LaNi7In6 (Ibam)

The starting structure is Materials Project mp-1211840.

Method
VASP relaxed the atoms and the lattice in PBE, with PBE PAW potentials (Ni_pv, In_d, La), a 520 eV cutoff, Gaussian smearing of 0.1 eV and 4×4×4 k-points along the computed cell's own vectors. The spins are collinear and spin–orbit coupling is left out, so no moment has an orbital part. An atom's moment is the part within a sphere round it, so the atoms' moments needn't add up to the cell's.

Computing times, on virtual CPUs of a shared server
Method | k-points | Work | Runs | Total CPU time
PBE (VASP) | 4×4×4 | 1 cell of 28 atoms, relaxed | 4 | 15 h
A total includes any relaxation, mostly from another method's geometry, and further runs for band edges, spin states, other properties or references, whose cells and meshes can differ.

The PBE formation energy is against the pure elements, each relaxed by the same method, and has no fitted corrections. In a test on known compounds, such values lay typically 0.05 eV per atom from measured enthalpies, and over 0.18 in one case of ten. It doesn't show whether the crystal is stable against other compounds.

Results
Net spin moment of the 28-atom cell: PBE gives 0.00 μB
Formation energy: PBE gives −0.230 eV/atom
Volume: PBE gives 17.06 Å³ per atom

In PBE the state given has no atom with a moment of 0.1 μB or more, and no gap or one of under 0.1 eV. Its spins started with sizes of 1.5 μB on Ni. The crystal was first relaxed from a start with parallel spins, and two other patterns of signs were then tried at that geometry. Both ended with much the same moments as the first. An order that wasn't tried may lie lower. The relaxation kept the symmetry of the atoms and their starting spins. Any distortions of under 0.02 Å were then averaged out.

Structure
The crystal is orthorhombic, Ibam (No. 72), with a = 8.050 Å, b = 9.411 Å, c = 12.608 Å. These and the sites are of the conventional cell, and the computed one has 28 atoms.

Element | Site | Position | Spin moment in PBE (μB)
Ni | 16k | 0.1285, 0.0860, 0.1709 | 0.00
Ni | 4c | 0, 0, 0 | 0.00
Ni | 8j | 0.0764, 0.2606, 0 | 0.00
In | 16k | 0.1701, 0.1930, 0.3602 | 0.00
In | 8j | 0.3240, 0.0437, 0 | 0.00
La | 4b | 0, 1/2, 1/4 | 0.00